Computed properties of La2FeIr4Ge3 (P-4m2)

The starting structure is a calculated one from the Alexandria database (agm004512494).

Method
We optimised the atoms and lattice with plane-wave PBEsol in our DFT code, keeping the symmetry. For comparison we relaxed it with the hybrid HSE06 (our DFT code), the machine-learned potential PET-OMat-S and r2SCAN (our DFT code).

Computing times, on virtual CPUs of a shared AMD EPYC server
Method | k-points | One run
PBEsol (our DFT code) | 8×8×3 | 75 s on 1 CPU
r2SCAN (our DFT code) | 8×8×3 | 89 s on 1 CPU
mBEEF (VASP) | 8×8×3 | not given
HSE06 (our DFT code) | 8×8×3 | 1.7 min on 12 CPUs
PET-OMat-S | n/a | under 1 s on 1 CPU
PBEsol+DMFT (w2dynamics) | 8×8×4 | not given
One run is the wall time to compute the 10-atom cell from scratch, at fixed geometry with those k-points, plus any analysis of its bands, orbitals and charges, which differs between methods. DMFT's k-points and times are for primitive cells, which can have fewer atoms, and one run covers its bands and all the iterations of its loop.

HSE06 tends to make a metal's bands too wide and its moments too large, so a GGA is often nearer to measurement. The density of states is a broadened average over interpolated bands, and can be 20% or more from the value at the Fermi level itself. Bulk La2FeIr4Ge3 was computed with parallel spins. At its relaxed geometry under PBEsol, the lower of two antiparallel starts ends about 15 meV per magnetic atom lower, so the moment, gap and stability given are not the ground state's.

Structure
The crystal is tetragonal, P-4m2 (No. 115), with a = 4.193 Å, c = 10.256 Å. Its sites are Fe 1a (0, 0, 0); Ge 1b (1/2, 1/2, 0), 2g (1/2, 0, 0.3700); La 2g (0, 1/2, 0.2441); Ir 1c (1/2, 1/2, 1/2), 1d (0, 0, 1/2), 2g (1/2, 0, 0.1297).

Properties
Property | PBEsol | HSE06 | PET-OMat-S | r2SCAN
Formation energy (eV/atom) | −0.676 | −0.840 | −0.693 | −0.768
Spin moment per atom (μB) | 0.24 | 0.29 | n/a | 0.28
Volume per atom (Å³) | 18.03 | 18.41 | 18.72 | 18.49
Bulk modulus (GPa) | 166 | n/a | 141 | 160
Density of states at E_F (states/eV per atom) | 0.60 | 0.45 | n/a | 0.62
Shear modulus (GPa) | 59 | n/a | 51 | 57
Debye temperature from elasticity (K) | 281 | n/a | 263 | 277
Highest phonon at Γ (cm⁻¹) | 272 | n/a | 261 | 264

It has no band gap in PBEsol. It has none in HSE06 either. Dynamical mean-field theory (PBEsol+DMFT in w2dynamics; U = 6.6 eV and J = 0.82 eV on Fe d; no 4f states) describes the paramagnet at 600 K. Such results depend on U and J. The paramagnet is a bad metal, in which d electrons of Fe scatter too strongly to form quasiparticles, so it has no mass enhancement. It has unscreened d moments of up to 2.2 μB.

Stability
At 0 K, PBEsol finds no imaginary vibration at the zone centre.